Trigonal GaAlSe3 from first principles

This crystal was modelled from InAlO3 (R3c; itself made from In2O3 by substitution) by replacing O by Se, then replacing In by Ga.

Method
We optimised the atoms and lattice with plane-wave PBE in GPAW, keeping the symmetry. For comparison we relaxed it with the machine-learned potential MACE-MPA-0.

Computing times, on virtual CPUs of a shared server
Method | k-points | One run
PBE (GPAW) | 5×5×5 | 1.7 min on 2 CPUs
MACE-MPA-0 | n/a | under 1 s on 1 CPU
One run is the wall time to compute the 10-atom cell from scratch, at fixed geometry with those k-points, plus any analysis of its bands, orbitals and charges, which differs between methods.

Properties
Property | Method and value
Formation energy (eV/atom) | PBE gives −0.594, MACE-MPA-0 gives −0.578
Volume per atom (Å³) | PBE gives 21.65, MACE-MPA-0 gives 21.59
Bulk modulus (GPa) | MACE-MPA-0 gives 63
Highest TO phonon at Γ (cm⁻¹) | MACE-MPA-0 gives 267

It has no band gap in PBE.

Stability
At 0 K, local-orbital PBE in the program CP2K finds no imaginary vibration at the zone centre.

Structure
The crystal is trigonal, R3c (No. 161, hexagonal axes), with a = 6.522 Å, c = 17.636 Å. Its sites are Se 18b (0.3605, 0.0349, 0.0818); Al 6a (0, 0, 0.1509); Ga 6a (0, 0, 0.3536). Al has 6 Se at 2.56 to 2.62 Å; Ga has 6 Se at 2.56 to 2.71 Å.